Crystal record: Ge2BiAlS5 (P3m1)

Ge2BiAlS5 was built from Ge2SbGaTe5 (P3m1; itself made from Ge2Sb2Te5 by substitution) by replacing Sb by Bi, then replacing Te by S, then replacing Ga by Al.

How was it computed?
We optimised the atoms and lattice with plane-wave rev-vdW-DF2 in VASP, keeping the symmetry. We then ran LDA (GPAW) on the result.

Computing times, on virtual CPUs of a shared server
Method | k-points | One run
rev-vdW-DF2 (VASP) | 7×7×2 | not given
LDA (GPAW) | 7×7×2 | 95 s on 2 CPUs
One run is the wall time to compute the 9-atom cell from scratch, at fixed geometry with those k-points, plus any analysis of its bands, orbitals and charges, which differs between methods.

Spin-orbit coupling is left out of the properties listed below, though the crystal holds Bi. The formation energy's elemental references include the S8 molecule.

Where are the atoms?
data_Ge2BiAlS5
_symmetry_space_group_name_H-M 'P3m1'
_symmetry_Int_Tables_number 156
_cell_length_a 3.769
_cell_length_b 3.769
_cell_length_c 15.355
_cell_angle_alpha 90
_cell_angle_beta 90
_cell_angle_gamma 120
loop_
_atom_site_label
_atom_site_fract_x
_atom_site_fract_y
_atom_site_fract_z
Al1 0 0 0.3184
Ge1 0.3333 0.6667 0.9047
Ge2 0.6667 0.3333 0.1106
Bi1 0 0 0.6729
S1 0 0 0.0116
S2 0.6667 0.3333 0.8066
S3 0.3333 0.6667 0.218
S4 0.3333 0.6667 0.5706
S5 0.6667 0.3333 0.3867

What does the calculation predict?
Property | Method and value
Band gap (eV) | rev-vdW-DF2 gives 0.46, LDA gives 0.42
Formation energy (eV/atom) | rev-vdW-DF2 gives −0.567
Volume per atom (Å³) | rev-vdW-DF2 gives 20.99
Harmonic-mean hole mass (m_e) | LDA gives 0.81

In rev-vdW-DF2 the gap is indirect; the conduction edge is mainly S p, Bi p and Ge p. Local-orbital LDA in the program GPAW disagrees on the harmonic-mean hole mass, giving 0.55 m_e.